Relaxed structures: TaSe2

Biaxial strain was applied to TaSe2 in the (010) plane. Positive strain is tensile. The atoms and the rest of the lattice relaxed, so that the only stress is the imposed one.

TaSe2 (Fmm2), relaxed in r2SCAN+D3(BJ) (our DFT code):
{"group": "Fmm2", "cell": {"a": 3.457, "b": 13.033, "c": 5.955}, "sites": [["Se", "8c", 0, 0.1273, 0.6664], ["Ta", "4a", 0, 0, 0.0001]]}

TaSe2 (Fmm2), relaxed in rVV10 (our DFT code):
{"group": "Fmm2", "cell": {"a": 3.507, "b": 13.102, "c": 6.036}, "sites": [["Se", "8c", 0, 0.1292, 0.3336], ["Ta", "4a", 0, 0, 0.9998]]}

TaSe2 (Fmm2), relaxed in HSE06+D3(BJ) (our DFT code):
{"group": "Fmm2", "cell": {"a": 3.408, "b": 12.485, "c": 5.848}, "sites": [["Se", "8c", 0, 0.1331, 0.3336], ["Ta", "4a", 0, 0, 0.9997]]}

TaSe2 (Fmm2), relaxed in optB88-vdW (CP2K):
{"group": "Fmm2", "cell": {"a": 3.491, "b": 13.261, "c": 6.014}, "sites": [["Se", "8c", 0, 0.1268, 0.3336], ["Ta", "4a", 0, 0, 0.9998]]}

TaSe2 (Fmm2), -2% biaxial strain in the (010) plane, relaxed in r2SCAN+D3(BJ) (our DFT code):
{"group": "Fmm2", "cell": {"a": 3.388, "b": 13.096, "c": 5.835}, "sites": [["Se", "8c", 0, 0.1284, 0.6664], ["Ta", "4a", 0, 0, 0.0002]]}

TaSe2 (Fmm2), -2% biaxial strain in the (010) plane, relaxed in rVV10 (our DFT code):
{"group": "Fmm2", "cell": {"a": 3.437, "b": 13.198, "c": 5.915}, "sites": [["Se", "8c", 0, 0.13, 0.3336], ["Ta", "4a", 0, 0, 0.9997]]}

TaSe2 (Fmm2), -2% biaxial strain in the (010) plane, relaxed in HSE06+D3(BJ) (our DFT code):
{"group": "Fmm2", "cell": {"a": 3.34, "b": 12.532, "c": 5.731}, "sites": [["Se", "8c", 0, 0.1344, 0.6662], ["Ta", "4a", 0, 0, 0.0006]]}

TaSe2 (Fmm2), -2% biaxial strain in the (010) plane, relaxed in optB88-vdW (CP2K):
{"group": "Fmm2", "cell": {"a": 3.421, "b": 13.349, "c": 5.894}, "sites": [["Se", "8c", 0, 0.1276, 0.6664], ["Ta", "4a", 0, 0, 0.0003]]}

TaSe2 (Fmm2), -1% biaxial strain in the (010) plane, relaxed in r2SCAN+D3(BJ) (our DFT code):
{"group": "Fmm2", "cell": {"a": 3.423, "b": 13.066, "c": 5.895}, "sites": [["Se", "8c", 0, 0.1278, 0.3336], ["Ta", "4a", 0, 0, 0.9998]]}

TaSe2 (Fmm2), -1% biaxial strain in the (010) plane, relaxed in rVV10 (our DFT code):
{"group": "Fmm2", "cell": {"a": 3.472, "b": 13.151, "c": 5.975}, "sites": [["Se", "8c", 0, 0.1296, 0.6664], ["Ta", "4a", 0, 0, 0.0002]]}

TaSe2 (Fmm2), -1% biaxial strain in the (010) plane, relaxed in HSE06+D3(BJ) (our DFT code):
{"group": "Fmm2", "cell": {"a": 3.374, "b": 12.509, "c": 5.79}, "sites": [["Se", "8c", 0, 0.1338, 0.6663], ["Ta", "4a", 0, 0, 0.0004]]}

TaSe2 (Fmm2), -1% biaxial strain in the (010) plane, relaxed in optB88-vdW (CP2K):
{"group": "Fmm2", "cell": {"a": 3.456, "b": 13.304, "c": 5.954}, "sites": [["Se", "8c", 0, 0.1272, 0.3336], ["Ta", "4a", 0, 0, 0.9998]]}

TaSe2 (Fmm2), +1% biaxial strain in the (010) plane, relaxed in r2SCAN+D3(BJ) (our DFT code):
{"group": "Fmm2", "cell": {"a": 3.492, "b": 13.001, "c": 6.014}, "sites": [["Se", "8c", 0, 0.1268, 0.6665], ["Ta", "4a", 0, 0, 0.0001]]}

TaSe2 (Fmm2), +1% biaxial strain in the (010) plane, relaxed in rVV10 (our DFT code):
{"group": "Fmm2", "cell": {"a": 3.542, "b": 13.057, "c": 6.096}, "sites": [["Se", "8c", 0, 0.1288, 0.6665], ["Ta", "4a", 0, 0, 0.0001]]}

TaSe2 (Fmm2), +1% biaxial strain in the (010) plane, relaxed in HSE06+D3(BJ) (our DFT code):
{"group": "Fmm2", "cell": {"a": 3.443, "b": 12.458, "c": 5.907}, "sites": [["Se", "8c", 0, 0.1325, 0.6664], ["Ta", "4a", 0, 0, 0.0001]]}

TaSe2 (Fmm2), +1% biaxial strain in the (010) plane, relaxed in optB88-vdW (CP2K):
{"group": "Fmm2", "cell": {"a": 3.526, "b": 13.214, "c": 6.074}, "sites": [["Se", "8c", 0, 0.1265, 0.6664], ["Ta", "4a", 0, 0, 0.0002]]}

TaSe2 (Fmm2), +2% biaxial strain in the (010) plane, relaxed in r2SCAN+D3(BJ) (our DFT code):
{"group": "Fmm2", "cell": {"a": 3.526, "b": 12.967, "c": 6.074}, "sites": [["Se", "8c", 0, 0.1264, 0.6665], ["Ta", "4a", 0, 0, 0]]}

TaSe2 (Fmm2), +2% biaxial strain in the (010) plane, relaxed in rVV10 (our DFT code):
{"group": "Fmm2", "cell": {"a": 3.578, "b": 13.004, "c": 6.157}, "sites": [["Se", "8c", 0, 0.1285, 0.6665], ["Ta", "4a", 0, 0, 0]]}

TaSe2 (Fmm2), +2% biaxial strain in the (010) plane, relaxed in HSE06+D3(BJ) (our DFT code):
{"group": "Fmm2", "cell": {"a": 3.477, "b": 12.428, "c": 5.965}, "sites": [["Se", "8c", 0, 0.132, 0.6665], ["Ta", "4a", 0, 0, 0.0001]]}

TaSe2 (Fmm2), +2% biaxial strain in the (010) plane, relaxed in optB88-vdW (CP2K):
{"group": "Fmm2", "cell": {"a": 3.561, "b": 13.164, "c": 6.134}, "sites": [["Se", "8c", 0, 0.1262, 0.6664], ["Ta", "4a", 0, 0, 0.0001]]}

TaSe2 (Fmm2), +2% biaxial strain in the (010) plane, other dimensions held, relaxed in r2SCAN+D3(BJ) (our DFT code):
{"group": "Fmm2", "cell": {"a": 3.526, "b": 13.034, "c": 6.074}, "sites": [["Se", "8c", 0, 0.1258, 0.6665], ["Ta", "4a", 0, 0, 0.0001]]}

TaSe2 (Fmm2), +2% biaxial strain in the (010) plane, other dimensions held, relaxed in rVV10 (our DFT code):
{"group": "Fmm2", "cell": {"a": 3.578, "b": 13.105, "c": 6.157}, "sites": [["Se", "8c", 0, 0.1276, 0.6665], ["Ta", "4a", 0, 0, 0.0001]]}

TaSe2 (Fmm2), +2% biaxial strain in the (010) plane, other dimensions held, relaxed in HSE06+D3(BJ) (our DFT code):
{"group": "Fmm2", "cell": {"a": 3.477, "b": 12.485, "c": 5.965}, "sites": [["Se", "8c", 0, 0.1315, 0.6665], ["Ta", "4a", 0, 0, 0.0001]]}

TaSe2 (Fmm2), +2% biaxial strain in the (010) plane, other dimensions held, relaxed in optB88-vdW (CP2K):
{"group": "Fmm2", "cell": {"a": 3.561, "b": 13.262, "c": 6.134}, "sites": [["Se", "8c", 0, 0.1253, 0.6664], ["Ta", "4a", 0, 0, 0.0001]]}
